Relaxed structures: HfS3

Biaxial strain was applied to HfS3 in the (001) plane. Positive strain is tensile. The atoms and the rest of the lattice relaxed, so that the only stress is the imposed one.

HfS3 (P21/m), +1.5% biaxial strain in the (001) plane, relaxed in PBE+D3(BJ) (VASP):
{"group": "P2_1/m", "cell": {"a": 5.121, "b": 3.626, "c": 8.802, "beta": 97.22}, "sites": [["Hf", "2e", 0.2833, 0.75, 0.6557], ["S", "2e", 0.1216, 0.25, 0.8335], ["S", "2e", 0.2377, 0.25, 0.4448], ["S", "2e", 0.4723, 0.75, 0.1709]]}

HfS3 (P21/m), +1.5% biaxial strain in the (001) plane, relaxed in LDA (GPAW):
{"group": "P2_1/m", "cell": {"a": 5.041, "b": 3.592, "c": 8.704, "beta": 97.33}, "sites": [["Hf", "2e", 0.2842, 0.75, 0.6567], ["S", "2e", 0.1187, 0.25, 0.8335], ["S", "2e", 0.2376, 0.25, 0.4447], ["S", "2e", 0.4681, 0.75, 0.1696]]}

HfS3 (P21/m), +1.5% biaxial strain in the (001) plane, relaxed in r2SCAN+rVV10 (VASP):
{"group": "P2_1/m", "cell": {"a": 5.174, "b": 3.643, "c": 8.895, "beta": 97.55}, "sites": [["Hf", "2e", 0.2845, 0.75, 0.6541], ["S", "2e", 0.1262, 0.25, 0.8296], ["S", "2e", 0.2376, 0.25, 0.4463], ["S", "2e", 0.4741, 0.75, 0.1733]]}

HfS3 (P21/m), +3% biaxial strain in the (001) plane, relaxed in PBE+D3(BJ) (VASP):
{"group": "P2_1/m", "cell": {"a": 5.197, "b": 3.68, "c": 8.725, "beta": 97.33}, "sites": [["Hf", "2e", 0.2828, 0.75, 0.6551], ["S", "2e", 0.124, 0.25, 0.833], ["S", "2e", 0.2376, 0.25, 0.4443], ["S", "2e", 0.4762, 0.75, 0.1718]]}

HfS3 (P21/m), +3% biaxial strain in the (001) plane, relaxed in LDA (GPAW):
{"group": "P2_1/m", "cell": {"a": 5.115, "b": 3.645, "c": 8.624, "beta": 97.43}, "sites": [["Hf", "2e", 0.2836, 0.75, 0.6561], ["S", "2e", 0.1211, 0.25, 0.833], ["S", "2e", 0.2375, 0.25, 0.444], ["S", "2e", 0.4723, 0.75, 0.1705]]}

HfS3 (P21/m), +3% biaxial strain in the (001) plane, relaxed in r2SCAN+rVV10 (VASP):
{"group": "P2_1/m", "cell": {"a": 5.25, "b": 3.697, "c": 8.817, "beta": 97.68}, "sites": [["Hf", "2e", 0.2841, 0.75, 0.6537], ["S", "2e", 0.1289, 0.25, 0.8293], ["S", "2e", 0.2375, 0.25, 0.446], ["S", "2e", 0.4775, 0.75, 0.174]]}

HfS3 (P21/m), +4.5% biaxial strain in the (001) plane, relaxed in PBE+D3(BJ) (VASP):
{"group": "P2_1/m", "cell": {"a": 5.272, "b": 3.733, "c": 8.645, "beta": 97.48}, "sites": [["Hf", "2e", 0.2823, 0.75, 0.6547], ["S", "2e", 0.1268, 0.25, 0.8329], ["S", "2e", 0.2374, 0.25, 0.4437], ["S", "2e", 0.4796, 0.75, 0.1725]]}

HfS3 (P21/m), +4.5% biaxial strain in the (001) plane, relaxed in LDA (GPAW):
{"group": "P2_1/m", "cell": {"a": 5.19, "b": 3.698, "c": 8.54, "beta": 97.55}, "sites": [["Hf", "2e", 0.2831, 0.75, 0.6557], ["S", "2e", 0.1238, 0.25, 0.8327], ["S", "2e", 0.2373, 0.25, 0.4434], ["S", "2e", 0.4761, 0.75, 0.1712]]}

HfS3 (P21/m), +4.5% biaxial strain in the (001) plane, relaxed in r2SCAN+rVV10 (VASP):
{"group": "P2_1/m", "cell": {"a": 5.327, "b": 3.751, "c": 8.736, "beta": 97.82}, "sites": [["Hf", "2e", 0.2834, 0.75, 0.6534], ["S", "2e", 0.1313, 0.25, 0.8292], ["S", "2e", 0.2373, 0.25, 0.4455], ["S", "2e", 0.481, 0.75, 0.1747]]}

HfS3 (P21/m), +4.5% biaxial strain in the (001) plane, other dimensions held, relaxed in PBE+D3(BJ) (VASP):
{"group": "P2_1/m", "cell": {"a": 5.272, "b": 3.733, "c": 8.882, "beta": 97.44}, "sites": [["Hf", "2e", 0.2828, 0.75, 0.6517], ["S", "2e", 0.1249, 0.25, 0.8246], ["S", "2e", 0.2379, 0.25, 0.4458], ["S", "2e", 0.4806, 0.75, 0.1778]]}

HfS3 (P21/m), +4.5% biaxial strain in the (001) plane, other dimensions held, relaxed in LDA (GPAW):
{"group": "P2_1/m", "cell": {"a": 5.19, "b": 3.698, "c": 8.787, "beta": 97.54}, "sites": [["Hf", "2e", 0.2836, 0.75, 0.6523], ["S", "2e", 0.1215, 0.25, 0.8234], ["S", "2e", 0.2379, 0.25, 0.4455], ["S", "2e", 0.4774, 0.75, 0.1769]]}

HfS3 (P21/m), +4.5% biaxial strain in the (001) plane, other dimensions held, relaxed in r2SCAN+rVV10 (VASP):
{"group": "P2_1/m", "cell": {"a": 5.327, "b": 3.751, "c": 8.976, "beta": 97.75}, "sites": [["Hf", "2e", 0.2839, 0.75, 0.6503], ["S", "2e", 0.1294, 0.25, 0.821], ["S", "2e", 0.2379, 0.25, 0.4475], ["S", "2e", 0.4821, 0.75, 0.1803]]}
